Relaxed structures: CuInTe2

In CuInTe2, one In atom in 8 was replaced by Cd or Pb. All runs used one cell of 32 atoms, in which the atoms and the lattice relaxed.

Cd substituting for In in CuInTe2 (I-42d), 1 in 8, relaxed in r2SCAN (doubtful: the k-mesh, or the interpolation on it, may be too coarse):
{"group": "I-4", "cell": {"a": 8.839, "c": 24.787}, "sites": [["Cd", "2d", 0, 0.5, 0.75], ["Cu", "4e", 0, 0, 0.251], ["Cu", "4f", 0, 0.5, 0.5014], ["Cu", "8g", 0.2476, 0.7504, 0.3751], ["In", "2a", 0, 0, 0], ["In", "2b", 0, 0, 0.5], ["In", "2c", 0, 0.5, 0.25], ["In", "8g", 0.2457, 0.7521, 0.6262], ["Te", "8g", 0.0159, 0.7316, 0.4383], ["Te", "8g", 0.0161, 0.2329, 0.1875], ["Te", "8g", 0.0162, 0.7344, 0.9366], ["Te", "8g", 0.0186, 0.2336, 0.6876]]}

Cd substituting for In in CuInTe2 (I-42d), 1 in 8, relaxed in PBEsol (doubtful: the k-mesh, or the interpolation on it, may be too coarse):
{"group": "I-4", "cell": {"a": 8.776, "c": 24.486}, "sites": [["Cd", "2d", 0, 0.5, 0.75], ["Cu", "4e", 0, 0, 0.2508], ["Cu", "4f", 0, 0.5, 0.5014], ["Cu", "8g", 0.2477, 0.7503, 0.375], ["In", "2a", 0, 0, 0], ["In", "2b", 0, 0, 0.5], ["In", "2c", 0, 0.5, 0.25], ["In", "8g", 0.2456, 0.752, 0.6262], ["Te", "8g", 0.0176, 0.73, 0.4382], ["Te", "8g", 0.0176, 0.2312, 0.1875], ["Te", "8g", 0.0179, 0.7327, 0.9366], ["Te", "8g", 0.0202, 0.233, 0.6881]]}

Pb substituting for In in CuInTe2 (I-42d), 1 in 8, relaxed in r2SCAN (doubtful: the k-mesh, or the interpolation on it, may be too coarse):
{"group": "I-4", "cell": {"a": 8.901, "c": 24.86}, "sites": [["Cu", "4e", 0, 0, 0.2487], ["Cu", "4f", 0, 0.5, 0.503], ["Cu", "8g", 0.2467, 0.7484, 0.3761], ["In", "2a", 0, 0, 0], ["In", "2b", 0, 0, 0.5], ["In", "2c", 0, 0.5, 0.25], ["In", "8g", 0.2455, 0.2511, 0.3759], ["Pb", "2d", 0, 0.5, 0.75], ["Te", "8g", 0.0155, 0.7358, 0.9363], ["Te", "8g", 0.0162, 0.2349, 0.1872], ["Te", "8g", 0.0166, 0.2174, 0.6836], ["Te", "8g", 0.0168, 0.7299, 0.44]]}

Pb substituting for In in CuInTe2 (I-42d), 1 in 8, relaxed in PBEsol (doubtful: the k-mesh, or the interpolation on it, may be too coarse):
{"group": "I-4", "cell": {"a": 8.836, "c": 24.59}, "sites": [["Cu", "4e", 0, 0, 0.2478], ["Cu", "4f", 0, 0.5, 0.5036], ["Cu", "8g", 0.2459, 0.748, 0.3764], ["In", "2a", 0, 0, 0], ["In", "2b", 0, 0, 0.5], ["In", "2c", 0, 0.5, 0.25], ["In", "8g", 0.2448, 0.25, 0.3757], ["Pb", "2d", 0, 0.5, 0.75], ["Te", "8g", 0.0174, 0.7342, 0.936], ["Te", "8g", 0.0181, 0.2334, 0.1869], ["Te", "8g", 0.0183, 0.7275, 0.4404], ["Te", "8g", 0.0187, 0.214, 0.6835]]}
